Relaxed structures: CaMg2Cu4

In CaMg2Cu4, every Mg atom was replaced by Al, Zn or Ag. Each began in the structure of CaMg2Cu4, and the atoms and the lattice relaxed within its symmetry.

CaMg2Cu4 (I4/mmm), relaxed in LDA (VASP):
{"group": "I4/mmm", "cell": {"a": 6.478, "c": 5.278}, "sites": [["Ca", "2a", 0, 0, 0], ["Cu", "8h", 0.1851, 0.1851, 0.5], ["Mg", "4d", 0, 0.5, 0.25]]}

CaAl2Cu4 (I4/mmm), relaxed in PBEsol (our DFT code):
{"group": "I4/mmm", "cell": {"a": 6.327, "c": 5.136}, "sites": [["Al", "4d", 0, 0.5, 0.25], ["Ca", "2a", 0, 0, 0], ["Cu", "8h", 0.1912, 0.1912, 0.5]]}

CaAl2Cu4 (I4/mmm), relaxed in LDA (VASP):
{"group": "I4/mmm", "cell": {"a": 6.255, "c": 5.088}, "sites": [["Al", "4d", 0, 0.5, 0.25], ["Ca", "2a", 0, 0, 0], ["Cu", "8h", 0.1913, 0.1913, 0.5]]}

CaZn2Cu4 (I4/mmm), relaxed in LDA (VASP):
{"group": "I4/mmm", "cell": {"a": 6.291, "c": 4.88}, "sites": [["Ca", "2a", 0, 0, 0], ["Cu", "8h", 0.1909, 0.1909, 0.5], ["Zn", "4d", 0, 0.5, 0.25]]}

CaAg2Cu4 (I4/mmm), relaxed in PBEsol (our DFT code):
{"group": "I4/mmm", "cell": {"a": 6.471, "c": 5.239}, "sites": [["Ag", "4d", 0, 0.5, 0.25], ["Ca", "2a", 0, 0, 0], ["Cu", "8h", 0.1864, 0.1864, 0.5]]}

CaAg2Cu4 (I4/mmm), relaxed in LDA (VASP):
{"group": "I4/mmm", "cell": {"a": 6.387, "c": 5.176}, "sites": [["Ag", "4d", 0, 0.5, 0.25], ["Ca", "2a", 0, 0, 0], ["Cu", "8h", 0.1867, 0.1867, 0.5]]}

CaAl2Cu4 (I4/mmm), held on the lattice of CaMg2Cu4, relaxed in r2SCAN (our DFT code):
{"group": "I4/mmm", "cell": {"a": 6.6, "c": 5.406}, "sites": [["Al", "4d", 0, 0.5, 0.25], ["Ca", "2a", 0, 0, 0], ["Cu", "8h", 0.1881, 0.1881, 0.5]]}

CaAl2Cu4 (I4/mmm), held on the lattice of CaMg2Cu4, relaxed in PBEsol (our DFT code):
{"group": "I4/mmm", "cell": {"a": 6.569, "c": 5.351}, "sites": [["Al", "4d", 0, 0.5, 0.25], ["Ca", "2a", 0, 0, 0], ["Cu", "8h", 0.1886, 0.1886, 0.5]]}

CaAl2Cu4 (I4/mmm), held on the lattice of CaMg2Cu4, relaxed in LDA (VASP):
{"group": "I4/mmm", "cell": {"a": 6.478, "c": 5.278}, "sites": [["Al", "4d", 0, 0.5, 0.25], ["Ca", "2a", 0, 0, 0], ["Cu", "8h", 0.1889, 0.1889, 0.5]]}
